Relaxed structures: La6In2N

In La6In2N, every La atom was replaced by Fe, Y, Er or Bi. Each began in the structure of La6In2N, and the atoms and the lattice relaxed within its symmetry.

Fe6In2N (Fm-3m), spin-polarized, unstable to distortion according to a learned potential, relaxed in r2SCAN (VASP) (doubtful):
{"group": "Fm-3m", "cell": {"a": 7.736}, "sites": [["Fe", "24e", 0, 0, 0.2638], ["In", "8c", 0.25, 0.25, 0.25], ["N", "4a", 0, 0, 0]]}

Bi6In2N (Fm-3m), unstable to distortion according to a learned potential, relaxed in r2SCAN (VASP):
{"group": "Fm-3m", "cell": {"a": 9.943}, "sites": [["Bi", "24e", 0, 0, 0.2537], ["In", "8c", 0.25, 0.25, 0.25], ["N", "4a", 0, 0, 0]]}

Er6In2N (Fm-3m), held on the lattice of La6In2N, spin-polarized, relaxed in PBEsol (VASP):
{"group": "Fm-3m", "cell": {"a": 10.094}, "sites": [["Er", "24e", 0, 0, 0.2389], ["In", "8c", 0.25, 0.25, 0.25], ["N", "4a", 0, 0, 0]]}

Er6In2N (Fm-3m), held on the lattice of La6In2N, spin-polarized, relaxed in r2SCAN (VASP):
{"group": "Fm-3m", "cell": {"a": 10.297}, "sites": [["Er", "24e", 0, 0, 0.2388], ["In", "8c", 0.25, 0.25, 0.25], ["N", "4a", 0, 0, 0]]}
